Cubic Cs3AgBr4 from first principles

Cs3AgBr4 was built from AgBr (Fm-3m) by replacing 75% of the Ag by Cs in an ordered pattern.

Method
r2SCAN: meta-GGA DFT (VASP), gave the structure
HSE06: hybrid DFT (Quantum ESPRESSO), at the r2SCAN geometry
PBEsol: plane-wave DFT (Quantum ESPRESSO), relaxed for itself
PET-OMAD-S: machine-learned potential, relaxed for itself

Computing times, on virtual CPUs of a shared Intel Xeon server
Method | k-points | One run
r2SCAN (VASP) | 4×4×4 | not given
PBEsol (Quantum ESPRESSO) | 4×4×4 | 3.8 min on 2 CPUs
r2SCAN+D3(BJ) (GPAW) | 4×4×4 | not given
TASK (GPAW) | 4×4×4 | not given
B1WC (VASP) | 3×3×3 | not given
HSE06 (Quantum ESPRESSO) | 3×3×3 | 4.5 min on 12 CPUs
PET-OMAD-S | n/a | under 1 s on 1 CPU
One run is the wall time to compute the 8-atom cell from scratch, at fixed geometry with those k-points, plus any analysis of its bands, orbitals and charges, which differs between methods.

A machine-learned potential finds that this structure, once disturbed, distorts and gains at least 141 meV per atom. The formation energy's elemental references include the Br2 molecule.

Properties
Property | Method and value
Band gap (eV) | r2SCAN gives 1.97, HSE06 gives 2.58, PBEsol gives 1.41
Formation energy (eV/atom) | r2SCAN gives −1.547, PBEsol gives −1.353, PET-OMAD-S gives −1.334
Volume per atom (Å³) | r2SCAN gives 43.41, PBEsol gives 40.93, PET-OMAD-S gives 40.98
Bulk modulus (GPa) | PBEsol gives 16, PET-OMAD-S gives 16
Harmonic-mean electron mass (m_e) | r2SCAN gives 0.404
Shear modulus (GPa) | PBEsol gives 6, PET-OMAD-S gives 6

In r2SCAN the gap is direct in this ordered cell; the valence edge is mainly Br p; the conduction edge is mainly Ag s. TASK in the program GPAW disagrees on the harmonic-mean electron mass, giving 0.530 m_e.

Stability
At 0 K, PBEsol finds it unstable, with imaginary vibration at the zone centre (down to 97i cm⁻¹).

Structure
The crystal is cubic, Pm-3m (No. 221), with a = 7.029 Å. Its sites are Br 3c (0, 1/2, 1/2), 1a (0, 0, 0); Cs 3d (0, 0, 1/2); Ag 1b (1/2, 1/2, 1/2). Cs has 6 Br at 3.51 Å; Ag has 6 Br at 3.51 Å.